Relaxed structures: MoSe2

In MoSe2, one Mo atom in 8 was replaced by Fe or Bi. All runs used one cell of 24 atoms, in which the atoms and the lattice relaxed.

Bi substituting for Mo in MoSe2 (P63/mmc), 1 in 8, relaxed in PBE+D3(BJ) (VASP):
{"group": "P-6m2", "cell": {"a": 6.743, "c": 12.601}, "sites": [["Bi", "1b", 0, 0, 0.5], ["Mo", "1c", "1/3", "2/3", 0], ["Mo", "3j", 0.3336, 0.1668, 0], ["Mo", "3k", 0.5056, 0.0113, 0.5], ["Se", "2g", 0, 0, 0.1304], ["Se", "2h", "1/3", "2/3", 0.374], ["Se", "6n", 0.0003, 0.5002, 0.1304], ["Se", "6n", 0.3644, 0.1822, 0.3598]]}
